Relaxed structures from a DFT study of interstitial Ni in HfO2 (Pca21)

They can include metastable forms and reference structures, such as a clean host or a free molecule. Learned potentials proposed many of the starting structures, and made any amorphous part.

A periodic cell (Hf32NiO64, charge +2), relaxed in r2SCAN:
97
Lattice="10.4923 0 0 5.2462 -10.0601 0 5.2462 0 -10.1175" pbc="T T T"
Hf 10.596 -8.902 -10.087
Hf 7.986 -1.268 -10.079
Ni 13.695 -8.64 -9.884
O 14.596 -9.861 -8.871
O 11.902 -5.197 -8.871
O 17.159 -5.221 -8.874
O 14.52 -4.891 -8.867
O 9.29 -4.837 -8.865
O 11.966 -0.165 -8.853
O 19.781 -9.893 -8.83
O 6.638 -0.246 -8.806
O 13.723 -7.36 -8.504
O 11.152 -7.923 -8.284
O 16.488 -7.874 -8.314
O 8.574 -7.212 -8.331
O 5.951 -2.884 -8.316
O 11.199 -2.841 -8.329
O 8.572 -2.184 -8.312
O 13.824 -2.207 -8.32
Hf 10.3 -6.221 -7.587
Hf 15.592 -6.209 -7.604
Hf 7.697 -3.876 -7.586
Hf 12.923 -3.855 -7.57
Hf 5.054 -1.216 -7.575
Hf 10.326 -1.192 -7.571
Hf 18.226 -8.889 -7.543
Hf 12.821 -8.943 -7.442
O 6.434 -5.252 -6.356
O 14.315 -4.876 -6.355
O 9.048 -9.908 -6.281
O 14.28 -9.923 -6.32
O 11.686 -5.236 -6.338
O 9.062 -4.869 -6.333
O 6.394 -0.207 -6.28
O 11.669 -0.191 -6.334
O 14.964 -7.262 -5.897
O 7.136 -7.905 -5.758
O 9.753 -7.235 -5.793
O 7.147 -2.888 -5.786
O 12.389 -2.876 -5.786
O 4.51 -2.21 -5.781
O 9.773 -2.2 -5.8
O 12.35 -7.895 -5.741
Hf 15.871 -8.901 -5.083
Hf 8.034 -6.221 -5.057
Hf 13.274 -6.203 -5.064
Hf 5.397 -3.887 -5.086
Hf 10.64 -3.879 -5.06
Hf 10.609 -8.9 -5.001
Hf 8.023 -1.219 -5.039
Hf 13.267 -1.218 -5.04
O 14.522 -9.885 -3.797
O 6.638 -5.223 -3.82
O 11.889 -5.238 -3.814
O 9.263 -4.857 -3.809
O 14.51 -4.851 -3.823
O 6.651 -0.207 -3.795
O 11.875 -0.213 -3.817
O 9.258 -9.891 -3.726
O 5.94 -7.885 -3.282
O 8.583 -7.218 -3.258
O 13.84 -7.216 -3.293
O 5.945 -2.856 -3.281
O 11.192 -2.867 -3.262
O 8.578 -2.176 -3.251
O 11.2 -7.907 -3.226
O 3.324 -2.182 -3.234
Hf 7.642 -8.899 -2.627
Hf 12.974 -8.911 -2.575
Hf 7.691 -3.854 -2.574
Hf 12.927 -3.881 -2.559
Hf 5.068 -6.2 -2.547
Hf 10.336 -6.214 -2.536
Hf 5.092 -1.226 -2.53
Hf 10.323 -1.182 -2.519
O 14.308 -9.877 -1.258
O 6.469 -5.194 -1.296
O 11.726 -5.222 -1.284
O 3.854 -4.821 -1.286
O 9.107 -4.771 -1.302
O 6.462 -0.195 -1.283
O 1.177 -0.139 -1.261
O 8.949 -9.763 -1.166
O 12.501 -7.863 -0.766
O 7.173 -7.788 -0.766
O 4.583 -7.192 -0.732
O 9.851 -7.141 -0.705
O 1.899 -2.877 -0.747
O 7.149 -2.856 -0.749
O 9.805 -2.164 -0.705
O 4.523 -2.132 -0.723
Hf 8.029 -6.009 -0.061
Hf 10.916 -8.835 -0.004
Hf 13.323 -6.163 -0.005
Hf 10.673 -3.868 -0.01
Hf 5.408 -3.833 -0.011
Hf 8.054 -1.203 0

A periodic cell (Hf32NiO64, charge +2, atomic moments summing to 1.9 μB), relaxed in r2SCAN:
97
Lattice="10.4923 0 0 5.2462 -10.0601 0 5.2462 0 -10.1175" pbc="T T T"
Hf 10.648 -8.866 -10.081
Hf 16.226 -8.895 -10.086
Hf 18.56 -6.161 -10.11
Hf 10.664 -3.834 -10.113
Hf 8.07 -1.291 -10.1
Hf 13.36 -1.208 -10.105
Ni 13.702 -8.64 -9.877
O 12.273 -9.923 -8.977
O 14.82 -9.955 -8.937
O 14.531 -4.847 -8.854
O 19.966 -9.955 -8.808
O 11.9 -5.187 -8.84
O 17.158 -5.181 -8.843
O 9.286 -4.818 -8.845
O 12.132 -0.117 -8.835
O 13.78 -7.257 -8.398
O 6.012 -2.761 -8.386
O 16.517 -7.849 -8.302
O 8.595 -7.207 -8.34
O 11.223 -2.824 -8.335
O 8.596 -2.179 -8.311
O 13.842 -2.217 -8.291
O 11.177 -7.841 -8.247
Hf 10.294 -6.183 -7.565
Hf 15.579 -6.201 -7.599
Hf 7.703 -3.85 -7.577
Hf 12.924 -3.854 -7.553
Hf 10.356 -1.194 -7.553
Hf 18.258 -8.843 -7.504
Hf 5.03 -1.264 -7.474
Hf 12.879 -8.767 -7.334
O 6.395 -0.148 -6.352
O 9.032 -9.914 -6.264
O 14.285 -9.905 -6.335
O 6.428 -5.23 -6.324
O 11.684 -5.221 -6.305
O 14.321 -4.851 -6.323
O 9.045 -4.841 -6.304
O 11.671 -0.172 -6.32
O 14.922 -7.269 -5.892
O 7.118 -7.876 -5.751
O 9.72 -7.231 -5.796
O 12.366 -2.86 -5.784
O 7.1 -2.834 -5.817
O 9.752 -2.196 -5.785
O 4.484 -2.213 -5.742
O 12.317 -7.849 -5.632
Hf 15.868 -8.886 -5.076
Hf 8.021 -1.197 -5.052
Hf 10.582 -8.891 -4.999
Hf 8.021 -6.202 -5.03
Hf 13.279 -6.16 -5.017
Hf 5.408 -3.886 -5.036
Hf 10.629 -3.864 -5.033
Hf 13.232 -1.204 -5.017
O 9.233 -9.887 -3.761
O 14.504 -9.872 -3.803
O 6.645 -5.204 -3.788
O 11.873 -5.238 -3.774
O 9.271 -4.862 -3.781
O 14.513 -4.85 -3.792
O 6.626 -0.199 -3.82
O 11.856 -0.201 -3.809
O 5.93 -7.875 -3.292
O 13.835 -7.204 -3.266
O 11.193 -2.854 -3.258
O 5.95 -2.845 -3.256
O 8.57 -2.17 -3.269
O 11.166 -7.929 -3.184
O 8.577 -7.22 -3.25
O 3.316 -2.184 -3.232
Hf 7.641 -8.905 -2.601
Hf 12.969 -8.905 -2.571
Hf 5.071 -6.211 -2.507
Hf 10.315 -6.229 -2.517
Hf 12.926 -3.869 -2.533
Hf 7.694 -3.831 -2.535
Hf 5.072 -1.182 -2.528
Hf 10.32 -1.161 -2.523
O 8.997 -9.863 -1.254
O 6.453 -5.174 -1.268
O 3.832 -4.827 -1.268
O 9.1 -4.834 -1.28
O 6.509 -0.231 -1.279
O 1.172 -0.149 -1.27
O 14.327 -9.855 -1.245
O 11.687 -5.246 -1.248
O 7.124 -7.756 -0.806
O 12.504 -7.845 -0.78
O 9.807 -2.19 -0.75
O 4.571 -7.17 -0.706
O 1.914 -2.89 -0.748
O 7.191 -2.867 -0.709
O 4.554 -2.174 -0.748
O 9.754 -7.284 -0.621
Hf 8.003 -6.02 -0.023
Hf 10.676 -3.859 -0.006

A periodic cell (Hf32NiO64, charge +4), relaxed in r2SCAN:
97
Lattice="10.4923 0 0 5.2462 -10.0601 0 5.2462 0 -10.1175" pbc="T T T"
Hf 10.658 -8.864 -10.053
Hf 18.587 -6.128 -10.111
Hf 10.671 -3.812 -10.116
Hf 13.412 -1.223 -10.084
Hf 16.406 -8.86 -10.043
Ni 13.797 -8.659 -9.904
O 12.512 -9.73 -9.066
O 14.927 -9.874 -9.005
O 14.533 -4.892 -8.85
O 11.899 -5.168 -8.829
O 17.179 -5.165 -8.839
O 9.295 -4.795 -8.837
O 12.293 -0.021 -8.82
O 14.912 -0.019 -8.826
O 13.776 -7.354 -8.545
O 8.63 -7.236 -8.398
O 6.034 -2.737 -8.428
O 16.571 -7.797 -8.277
O 11.227 -2.783 -8.349
O 13.859 -2.259 -8.285
O 8.58 -2.129 -8.331
O 11.202 -7.835 -8.212
Hf 10.278 -6.19 -7.565
Hf 15.608 -6.178 -7.591
Hf 7.711 -3.833 -7.583
Hf 12.905 -3.846 -7.53
Hf 10.324 -1.194 -7.534
Hf 18.278 -8.767 -7.392
Hf 5.028 -1.338 -7.399
Hf 12.903 -8.667 -7.215
O 14.256 -9.942 -6.353
O 6.392 -0.107 -6.408
O 6.418 -5.234 -6.318
O 11.661 -5.229 -6.296
O 9.025 -4.854 -6.299
O 14.32 -4.865 -6.321
O 11.627 -0.147 -6.321
O 9.003 -9.956 -6.235
O 14.749 -7.371 -6.052
O 9.614 -7.304 -5.861
O 7.035 -2.808 -5.865
O 12.336 -2.863 -5.784
O 9.715 -2.222 -5.829
O 17.514 -7.837 -5.708
O 4.441 -2.238 -5.668
O 12.228 -7.814 -5.563
Hf 15.814 -8.896 -5.076
Hf 7.992 -1.213 -5.063
Hf 10.537 -8.912 -4.988
Hf 8.007 -6.185 -5.009
Hf 13.255 -6.137 -5.001
Hf 5.395 -3.902 -5.02
Hf 10.604 -3.864 -5.035
Hf 13.195 -1.229 -4.982
O 14.47 -9.882 -3.815
O 6.628 -5.199 -3.778
O 11.842 -5.25 -3.768
O 9.261 -4.874 -3.783
O 14.48 -4.84 -3.792
O 6.597 -0.219 -3.845
O 11.812 -0.195 -3.816
O 9.205 -9.893 -3.71
O 5.917 -7.873 -3.263
O 13.855 -7.217 -3.312
O 11.193 -2.846 -3.28
O 8.565 -2.191 -3.306
O 11.144 -7.95 -3.171
O 8.574 -7.226 -3.248
O 5.95 -2.856 -3.245
O 3.299 -2.168 -3.18
Hf 7.613 -8.91 -2.64
Hf 12.967 -8.915 -2.598
Hf 5.057 -6.196 -2.509
Hf 10.331 -6.228 -2.549
Hf 12.908 -3.869 -2.537
Hf 7.705 -3.833 -2.526
Hf 5.104 -1.206 -2.535
Hf 10.3 -1.161 -2.522
O 6.466 -5.194 -1.259
O 9.116 -4.878 -1.284
O 3.843 -4.811 -1.27
O 1.154 -0.163 -1.25
O 6.513 -0.225 -1.274
O 14.321 -9.853 -1.241
O 8.912 -9.791 -1.201
O 11.676 -5.268 -1.242
O 12.557 -7.787 -0.846
O 12.393 -2.919 -0.757
O 9.793 -2.234 -0.793
O 7.239 -7.8 -0.736
O 4.637 -7.159 -0.705
O 7.194 -2.872 -0.708
O 4.542 -2.134 -0.74
O 9.753 -7.387 -0.556
Hf 7.987 -5.973 -0.013
Hf 10.675 -3.872 -0.009
Hf 2.796 -1.336 -0.014

A periodic cell (Hf32NiO64), relaxed in r2SCAN:
97
Lattice="10.4923 0 0 5.2462 -10.0601 0 5.2462 0 -10.1175" pbc="T T T"
Hf 13.281 -6.232 -10.106
O 14.516 -9.882 -8.878
O 19.754 -9.934 -8.947
O 11.931 -5.181 -8.855
O 17.16 -5.239 -8.863
O 14.543 -4.851 -8.859
O 9.286 -4.848 -8.862
O 6.664 -0.181 -8.891
O 11.862 -0.222 -8.877
O 11.313 -7.739 -8.485
O 16.416 -7.889 -8.339
O 8.581 -7.207 -8.273
O 13.84 -7.216 -8.303
O 5.972 -2.875 -8.334
O 11.194 -2.868 -8.297
O 8.573 -2.18 -8.319
O 13.833 -2.183 -8.323
Hf 12.931 -8.909 -7.577
Hf 18.048 -8.894 -7.595
Hf 15.561 -6.197 -7.591
Hf 7.698 -3.868 -7.596
Hf 12.963 -3.844 -7.59
Hf 5.108 -1.207 -7.594
Hf 10.305 -1.186 -7.602
Ni 10.057 -8.65 -7.505
Hf 10.343 -6.11 -7.544
O 9.093 -9.858 -6.374
O 14.35 -9.866 -6.345
O 6.466 -5.23 -6.336
O 11.733 -5.204 -6.315
O 9.097 -4.811 -6.332
O 14.339 -4.841 -6.33
O 6.552 -0.324 -6.288
O 11.696 -0.198 -6.339
O 7.16 -7.897 -5.786
O 12.458 -7.902 -5.772
O 15.052 -7.192 -5.774
O 7.182 -2.905 -5.769
O 12.419 -2.853 -5.772
O 4.547 -2.184 -5.793
O 9.799 -2.171 -5.776
O 9.824 -7.082 -5.623
Hf 10.726 -8.883 -5.063
Hf 15.896 -8.894 -5.056
Hf 8.05 -6.202 -5.051
Hf 13.307 -6.201 -5.053
Hf 5.435 -3.867 -5.059
Hf 8.056 -1.193 -5.066
Hf 13.304 -1.179 -5.063
Hf 10.672 -3.853 -5.045
O 9.298 -9.88 -3.828
O 14.534 -9.89 -3.817
O 6.656 -5.228 -3.79
O 11.915 -5.22 -3.799
O 9.275 -4.823 -3.787
O 14.538 -4.85 -3.798
O 6.676 -0.182 -3.792
O 11.912 -0.201 -3.826
O 5.947 -7.91 -3.252
O 13.831 -7.209 -3.258
O 5.957 -2.862 -3.257
O 3.333 -2.179 -3.265
O 11.216 -7.884 -3.23
O 8.561 -7.197 -3.238
O 11.207 -2.873 -3.249
O 8.573 -2.185 -3.24
Hf 7.714 -8.899 -2.565
Hf 10.319 -1.194 -2.551
Hf 12.95 -8.887 -2.531
Hf 5.083 -6.215 -2.53
Hf 10.312 -6.209 -2.542
Hf 7.7 -3.872 -2.523
Hf 12.954 -3.87 -2.527
Hf 5.086 -1.176 -2.547
O 9.087 -9.885 -1.293
O 14.337 -9.893 -1.313
O 6.449 -5.237 -1.259
O 11.703 -5.238 -1.275
O 3.834 -4.86 -1.268
O 9.069 -4.864 -1.26
O 1.23 -0.223 -1.306
O 6.463 -0.202 -1.281
O 7.177 -7.906 -0.779
O 12.416 -7.915 -0.701
O 4.528 -7.234 -0.745
O 9.785 -7.213 -0.731
O 1.925 -2.877 -0.726
O 7.162 -2.877 -0.72
O 4.547 -2.181 -0.735
O 9.787 -2.194 -0.741
Hf 5.445 -8.924 -0.091
Hf 10.641 -8.907 -0.033
Hf 13.296 -6.224 0
Hf 5.428 -3.862 0
Hf 10.667 -3.877 -0.017
Hf 2.803 -1.187 -0.018
Hf 8.044 -1.185 -0.023

A periodic cell (Hf32NiO64, charge -2), relaxed in r2SCAN:
97
Lattice="10.4923 0 0 5.2462 -10.0601 0 5.2462 0 -10.1175" pbc="T T T"
Hf 15.914 -8.903 -10.115
Hf 18.548 -6.22 -10.116
Hf 15.885 -3.875 -10.092
Hf 10.671 -3.838 -10.08
Hf 13.188 -6.353 -9.979
O 14.535 -9.903 -8.916
O 19.775 -9.896 -8.939
O 11.58 -7.508 -8.886
O 9.296 -4.855 -8.863
O 6.659 -0.188 -8.934
O 11.907 -0.211 -8.868
O 17.177 -5.234 -8.848
O 11.971 -5.071 -8.822
O 14.563 -4.877 -8.824
O 13.852 -2.182 -8.357
O 16.473 -7.896 -8.313
O 8.607 -7.216 -8.306
O 5.962 -2.861 -8.297
O 11.2 -2.826 -8.276
O 8.573 -2.185 -8.325
O 13.894 -7.232 -8.202
Ni 10.125 -8.449 -7.844
Hf 15.596 -6.22 -7.576
Hf 7.696 -3.853 -7.593
Hf 13.005 -3.821 -7.575
Hf 5.092 -1.118 -7.571
Hf 10.293 -1.148 -7.605
Hf 12.755 -8.862 -7.546
Hf 18.169 -8.93 -7.532
Hf 10.38 -6.139 -7.505
O 14.307 -9.861 -6.364
O 6.493 -5.248 -6.314
O 11.768 -5.232 -6.29
O 9.122 -4.792 -6.33
O 14.357 -4.849 -6.311
O 6.557 -0.387 -6.278
O 11.652 -0.198 -6.341
O 3.716 -0.026 -6.295
O 12.399 -2.896 -5.774
O 4.542 -2.248 -5.771
O 9.802 -2.169 -5.759
O 7.203 -7.917 -5.75
O 12.458 -7.918 -5.698
O 15.073 -7.18 -5.739
O 7.204 -2.932 -5.745
O 9.823 -7.019 -5.561
Hf 10.636 -8.876 -5.216
Hf 15.874 -8.908 -5.085
Hf 8.05 -1.192 -5.064
Hf 8.051 -6.185 -5.034
Hf 13.311 -6.197 -5.037
Hf 5.445 -3.876 -5.046
Hf 10.659 -3.879 -5.044
Hf 13.255 -1.263 -5.011
O 9.281 -9.889 -3.851
O 14.508 -9.888 -3.832
O 6.662 -5.24 -3.751
O 11.905 -5.223 -3.776
O 14.536 -4.851 -3.784
O 9.269 -4.816 -3.756
O 6.645 -0.188 -3.808
O 11.865 -0.224 -3.846
O 5.926 -7.926 -3.287
O 13.819 -7.203 -3.251
O 11.21 -2.863 -3.261
O 11.179 -7.89 -3.214
O 8.557 -7.198 -3.247
O 5.951 -2.868 -3.24
O 3.331 -2.19 -3.208
O 8.562 -2.192 -3.222
Hf 7.727 -8.929 -2.645
Hf 12.904 -8.875 -2.563
Hf 5.096 -1.155 -2.564
Hf 10.295 -1.194 -2.562
Hf 5.086 -6.226 -2.529
Hf 10.278 -6.233 -2.497
Hf 7.697 -3.886 -2.473
Hf 12.934 -3.883 -2.497
O 9.097 -9.882 -1.323
O 14.336 -9.889 -1.33
O 11.668 -5.228 -1.252
O 3.806 -4.867 -1.264
O 1.255 -0.257 -1.344
O 6.467 -0.196 -1.279
O 6.396 -5.224 -1.22
O 9.023 -4.887 -1.217
O 7.204 -7.911 -0.964
O 4.505 -7.242 -0.79
O 9.793 -2.196 -0.75
O 12.409 -7.896 -0.724
O 9.763 -7.222 -0.663
O 1.921 -2.889 -0.7
O 7.161 -2.847 -0.711
O 4.555 -2.175 -0.732
Hf 5.508 -8.89 -0.163
Hf 2.816 -1.177 -0.035
Hf 8.054 -1.164 -0.024

A periodic cell (Hf32NiO64, charge -1, atomic moments summing to 0.9 μB), relaxed in r2SCAN:
97
Lattice="10.4923 0 0 5.2462 -10.0601 0 5.2462 0 -10.1175" pbc="T T T"
Hf 15.9 -3.878 -10.105
Hf 10.672 -3.843 -10.092
Hf 13.224 -6.298 -10.032
O 14.516 -9.892 -8.894
O 19.771 -9.905 -8.923
O 9.296 -4.859 -8.861
O 6.656 -0.186 -8.914
O 11.879 -0.215 -8.873
O 17.175 -5.241 -8.849
O 11.964 -5.099 -8.834
O 14.559 -4.863 -8.835
O 11.465 -7.578 -8.746
O 16.442 -7.893 -8.326
O 8.605 -7.229 -8.281
O 13.873 -7.226 -8.255
O 5.966 -2.869 -8.308
O 11.198 -2.838 -8.283
O 8.572 -2.187 -8.322
O 13.844 -2.174 -8.335
Ni 10.117 -8.506 -7.744
Hf 18.089 -8.919 -7.568
Hf 15.576 -6.211 -7.579
Hf 7.698 -3.86 -7.59
Hf 12.988 -3.821 -7.574
Hf 5.108 -1.153 -7.578
Hf 10.29 -1.164 -7.603
Hf 12.817 -8.883 -7.548
Hf 10.375 -6.116 -7.528
O 9.029 -9.953 -6.336
O 14.325 -9.862 -6.35
O 6.481 -5.239 -6.321
O 11.75 -5.216 -6.294
O 9.115 -4.802 -6.325
O 14.35 -4.841 -6.316
O 6.56 -0.376 -6.268
O 11.673 -0.201 -6.34
O 7.166 -7.907 -5.774
O 15.06 -7.184 -5.753
O 7.197 -2.925 -5.752
O 12.41 -2.872 -5.765
O 4.545 -2.213 -5.783
O 9.801 -2.17 -5.766
O 12.461 -7.897 -5.737
O 9.804 -7.086 -5.635
Hf 10.695 -8.893 -5.148
Hf 15.879 -8.901 -5.071
Hf 5.44 -3.87 -5.05
Hf 8.056 -1.197 -5.058
Hf 8.052 -6.201 -5.049
Hf 13.311 -6.193 -5.038
Hf 10.668 -3.862 -5.039
Hf 13.286 -1.21 -5.048
O 9.294 -9.89 -3.842
O 14.521 -9.893 -3.818
O 6.664 -5.237 -3.767
O 11.913 -5.22 -3.781
O 9.278 -4.832 -3.768
O 14.54 -4.849 -3.787
O 6.664 -0.187 -3.794
O 11.889 -0.215 -3.84
O 5.936 -7.919 -3.272
O 8.566 -7.207 -3.257
O 13.824 -7.208 -3.255
O 11.198 -7.887 -3.24
O 5.956 -2.868 -3.247
O 11.206 -2.871 -3.247
O 3.33 -2.184 -3.239
O 8.572 -2.199 -3.23
Hf 7.723 -8.919 -2.613
Hf 5.091 -1.169 -2.553
Hf 10.308 -1.196 -2.552
Hf 12.926 -8.881 -2.541
Hf 5.083 -6.222 -2.531
Hf 10.297 -6.23 -2.513
Hf 7.699 -3.885 -2.494
Hf 12.946 -3.873 -2.509
O 9.09 -9.885 -1.31
O 14.332 -9.898 -1.315
O 11.681 -5.234 -1.258
O 3.816 -4.865 -1.262
O 1.244 -0.244 -1.329
O 6.46 -0.198 -1.277
O 6.414 -5.232 -1.231
O 9.031 -4.89 -1.227
O 7.197 -7.91 -0.893
O 4.507 -7.243 -0.779
O 12.404 -7.902 -0.716
O 9.77 -7.221 -0.699
O 1.922 -2.884 -0.709
O 7.16 -2.857 -0.718
O 4.548 -2.178 -0.734
O 9.787 -2.2 -0.74
Hf 5.481 -8.902 -0.138
Hf 10.645 -8.909 -0.013
Hf 13.3 -6.223 0.001
Hf 2.806 -1.18 -0.025
Hf 8.048 -1.175 -0.017

A periodic cell (Hf32NiO64, charge +1, atomic moments summing to 1 μB), relaxed in r2SCAN:
97
Lattice="10.4923 0 0 5.2462 -10.0601 0 5.2462 0 -10.1175" pbc="T T T"
O 14.527 -9.874 -8.861
O 11.918 -5.175 -8.879
O 17.147 -5.224 -8.872
O 9.273 -4.795 -8.891
O 14.529 -4.834 -8.872
O 6.668 -0.15 -8.857
O 11.876 -0.213 -8.873
O 19.827 -9.839 -8.844
O 11.268 -7.754 -8.427
O 16.389 -7.878 -8.349
O 8.542 -7.169 -8.296
O 13.821 -7.198 -8.319
O 5.965 -2.87 -8.329
O 11.2 -2.864 -8.315
O 8.559 -2.167 -8.303
O 13.833 -2.157 -8.319
Hf 12.976 -8.89 -7.579
Hf 17.987 -8.88 -7.585
Hf 15.553 -6.18 -7.598
Hf 10.352 -6.031 -7.634
Hf 7.691 -3.865 -7.598
Hf 12.965 -3.836 -7.597
Hf 5.104 -1.229 -7.564
Hf 10.302 -1.194 -7.597
Ni 9.914 -8.57 -7.378
O 9.027 -9.917 -6.333
O 14.322 -9.88 -6.323
O 6.467 -5.234 -6.343
O 11.719 -5.203 -6.337
O 9.101 -4.85 -6.346
O 14.332 -4.846 -6.338
O 6.501 -0.274 -6.28
O 11.653 -0.185 -6.328
O 9.833 -7.259 -5.856
O 7.134 -7.89 -5.785
O 12.437 -7.912 -5.776
O 15.038 -7.208 -5.796
O 7.176 -2.895 -5.779
O 12.415 -2.856 -5.79
O 4.548 -2.203 -5.784
O 9.792 -2.189 -5.786
Hf 8.051 -6.216 -5.083
Hf 13.306 -6.216 -5.062
Hf 5.433 -3.883 -5.059
Hf 8.06 -1.208 -5.058
Hf 10.749 -8.934 -4.972
Hf 15.881 -8.892 -5.033
Hf 10.681 -3.854 -5.047
Hf 13.288 -1.2 -5.043
O 9.316 -9.911 -3.795
O 14.545 -9.903 -3.785
O 6.682 -5.249 -3.815
O 11.923 -5.232 -3.809
O 9.296 -4.867 -3.821
O 14.545 -4.865 -3.807
O 6.7 -0.202 -3.768
O 11.925 -0.198 -3.809
O 8.615 -7.239 -3.32
O 13.847 -7.226 -3.268
O 5.965 -2.883 -3.254
O 11.217 -2.875 -3.256
O 3.345 -2.196 -3.256
O 8.598 -2.205 -3.253
O 5.963 -7.91 -3.239
O 11.238 -7.894 -3.231
Hf 7.727 -8.899 -2.561
Hf 12.979 -8.894 -2.501
Hf 5.09 -6.216 -2.534
Hf 10.332 -6.205 -2.539
Hf 7.713 -3.881 -2.545
Hf 12.963 -3.878 -2.531
Hf 5.093 -1.205 -2.518
Hf 10.334 -1.206 -2.531
O 9.086 -9.882 -1.276
O 14.351 -9.886 -1.257
O 6.469 -5.224 -1.28
O 11.715 -5.235 -1.282
O 3.85 -4.855 -1.282
O 9.089 -4.856 -1.284
O 1.236 -0.213 -1.289
O 6.468 -0.198 -1.27
O 7.179 -7.891 -0.773
O 9.778 -7.212 -0.753
O 12.41 -7.906 -0.709
O 4.534 -7.217 -0.74
O 1.928 -2.87 -0.727
O 7.174 -2.85 -0.74
O 4.543 -2.168 -0.719
O 9.796 -2.181 -0.722
Hf 5.461 -8.899 -0.087
Hf 10.639 -8.906 -0.038
Hf 8.045 -6.214 -0.007
Hf 13.285 -6.217 -0.01
Hf 10.676 -3.874 -0.022
Hf 5.436 -3.844 -0.033
Hf 2.792 -1.179 0.001
Hf 8.051 -1.189 -0.001

A periodic cell (Hf32NiO64, charge +3, atomic moments summing to 1 μB), relaxed in r2SCAN:
97
Lattice="10.4923 0 0 5.2462 -10.0601 0 5.2462 0 -10.1175" pbc="T T T"
Hf 10.643 -8.874 -10.068
Hf 16.315 -8.863 -10.079
Hf 18.576 -6.14 -10.107
Hf 13.261 -5.997 -10.11
Hf 10.673 -3.832 -10.112
Hf 13.379 -1.217 -10.093
Ni 13.723 -8.686 -9.883
O 14.857 -9.867 -8.982
O 12.413 -9.805 -9.042
O 14.536 -4.843 -8.852
O 20.057 -10.025 -8.822
O 11.897 -5.175 -8.829
O 17.168 -5.165 -8.841
O 9.288 -4.803 -8.84
O 12.186 -0.074 -8.83
O 8.611 -7.223 -8.364
O 13.783 -7.248 -8.409
O 6.029 -2.732 -8.423
O 16.543 -7.814 -8.295
O 11.217 -2.801 -8.337
O 13.837 -2.232 -8.281
O 8.586 -2.137 -8.33
O 11.181 -7.84 -8.227
Hf 10.285 -6.183 -7.563
Hf 15.581 -6.187 -7.592
Hf 7.706 -3.833 -7.581
Hf 10.333 -1.184 -7.554
Hf 18.254 -8.809 -7.455
Hf 12.909 -3.848 -7.537
Hf 5.017 -1.311 -7.432
Hf 12.887 -8.697 -7.281
O 14.272 -9.908 -6.35
O 6.391 -0.125 -6.397
O 9.015 -9.933 -6.263
O 6.428 -5.226 -6.32
O 11.671 -5.224 -6.298
O 14.319 -4.85 -6.323
O 9.034 -4.84 -6.303
O 11.644 -0.162 -6.32
O 14.877 -7.298 -5.925
O 9.683 -7.255 -5.815
O 12.349 -2.865 -5.777
O 7.063 -2.813 -5.846
O 9.734 -2.201 -5.82
O 7.088 -7.868 -5.723
O 4.459 -2.226 -5.701
O 12.287 -7.835 -5.591
Hf 15.849 -8.888 -5.066
Hf 8.006 -1.199 -5.066
Hf 10.562 -8.903 -5.005
Hf 8.015 -6.191 -5.021
Hf 13.274 -6.145 -5.01
Hf 5.405 -3.893 -5.024
Hf 10.612 -3.862 -5.037
Hf 13.21 -1.214 -5.007
O 9.219 -9.891 -3.764
O 14.486 -9.878 -3.811
O 6.636 -5.206 -3.78
O 11.855 -5.248 -3.773
O 9.264 -4.872 -3.783
O 14.496 -4.845 -3.792
O 6.609 -0.213 -3.84
O 11.836 -0.206 -3.81
O 5.931 -7.884 -3.252
O 13.844 -7.21 -3.279
O 11.188 -2.856 -3.268
O 8.566 -2.186 -3.299
O 11.151 -7.946 -3.173
O 8.572 -7.226 -3.24
O 5.947 -2.857 -3.241
O 3.305 -2.179 -3.212
Hf 7.647 -8.93 -2.625
Hf 12.967 -8.913 -2.59
Hf 5.065 -6.204 -2.509
Hf 10.32 -6.229 -2.536
Hf 12.918 -3.876 -2.544
Hf 7.699 -3.834 -2.528
Hf 5.076 -1.184 -2.529
Hf 10.307 -1.167 -2.525
O 8.966 -9.882 -1.272
O 6.472 -5.205 -1.256
O 9.114 -4.862 -1.279
O 3.842 -4.823 -1.27
O 1.159 -0.161 -1.26
O 6.514 -0.229 -1.279
O 14.321 -9.855 -1.244
O 11.684 -5.266 -1.245
O 12.54 -7.815 -0.813
O 12.398 -2.91 -0.766
O 9.792 -2.213 -0.777
O 7.21 -7.808 -0.729
O 4.618 -7.166 -0.701
O 7.194 -2.879 -0.706
O 4.552 -2.168 -0.74
O 9.732 -7.349 -0.577
Hf 10.675 -3.866 -0.015
Hf 2.81 -1.326 -0.024
